Relaxed structures: NbWAl6

In NbWAl6 at 16 GPa, every W atom was replaced by Mo or Ta. Each began in the structure of NbWAl6, and the atoms and the lattice relaxed at 16 GPa within its symmetry.

NbMoAl6 (P4/mmm), at 16 GPa, relaxed in r2SCAN (our DFT code):
{"group": "P4/mmm", "cell": {"a": 3.693, "c": 8.186}, "sites": [["Al", "1b", 0, 0, 0.5], ["Al", "1c", 0.5, 0.5, 0], ["Al", "4i", 0, 0.5, 0.2473], ["Mo", "1a", 0, 0, 0], ["Nb", "1d", 0.5, 0.5, 0.5]]}

NbMoAl6 (P4/mmm), at 16 GPa, relaxed in PBEsol (our DFT code):
{"group": "P4/mmm", "cell": {"a": 3.685, "c": 8.168}, "sites": [["Al", "1b", 0, 0, 0.5], ["Al", "1c", 0.5, 0.5, 0], ["Al", "4i", 0, 0.5, 0.2472], ["Mo", "1a", 0, 0, 0], ["Nb", "1d", 0.5, 0.5, 0.5]]}

NbMoAl6 (P4/mmm), at 16 GPa, relaxed in optB86b-vdW (VASP):
{"group": "P4/mmm", "cell": {"a": 3.697, "c": 8.195}, "sites": [["Al", "1b", 0, 0, 0.5], ["Al", "1c", 0.5, 0.5, 0], ["Al", "4i", 0, 0.5, 0.2472], ["Mo", "1a", 0, 0, 0], ["Nb", "1d", 0.5, 0.5, 0.5]]}

NbMoAl6 (P4/mmm), at 16 GPa, relaxed in r2SCAN+SOC (our DFT code):
{"group": "P4/mmm", "cell": {"a": 3.693, "c": 8.185}, "sites": [["Al", "1b", 0, 0, 0.5], ["Al", "1c", 0.5, 0.5, 0], ["Al", "4i", 0, 0.5, 0.2473], ["Mo", "1a", 0, 0, 0], ["Nb", "1d", 0.5, 0.5, 0.5]]}

NbTaAl6 (P4/mmm), at 16 GPa, relaxed in r2SCAN (our DFT code):
{"group": "P4/mmm", "cell": {"a": 3.717, "c": 8.264}, "sites": [["Al", "1b", 0, 0, 0.5], ["Al", "1c", 0.5, 0.5, 0], ["Al", "4i", 0, 0.5, 0.2495], ["Nb", "1d", 0.5, 0.5, 0.5], ["Ta", "1a", 0, 0, 0]]}

NbTaAl6 (P4/mmm), at 16 GPa, relaxed in PBEsol (our DFT code):
{"group": "P4/mmm", "cell": {"a": 3.707, "c": 8.251}, "sites": [["Al", "1b", 0, 0, 0.5], ["Al", "1c", 0.5, 0.5, 0], ["Al", "4i", 0, 0.5, 0.2496], ["Nb", "1d", 0.5, 0.5, 0.5], ["Ta", "1a", 0, 0, 0]]}

NbTaAl6 (P4/mmm), at 16 GPa, relaxed in optB86b-vdW (VASP):
{"group": "P4/mmm", "cell": {"a": 3.72, "c": 8.28}, "sites": [["Al", "1b", 0, 0, 0.5], ["Al", "1c", 0.5, 0.5, 0], ["Al", "4i", 0, 0.5, 0.2497], ["Nb", "1d", 0.5, 0.5, 0.5], ["Ta", "1a", 0, 0, 0]]}

NbTaAl6 (P4/mmm), at 16 GPa, relaxed in r2SCAN+SOC (our DFT code):
{"group": "P4/mmm", "cell": {"a": 3.717, "c": 8.261}, "sites": [["Al", "1b", 0, 0, 0.5], ["Al", "1c", 0.5, 0.5, 0], ["Al", "4i", 0, 0.5, 0.2494], ["Nb", "1d", 0.5, 0.5, 0.5], ["Ta", "1a", 0, 0, 0]]}
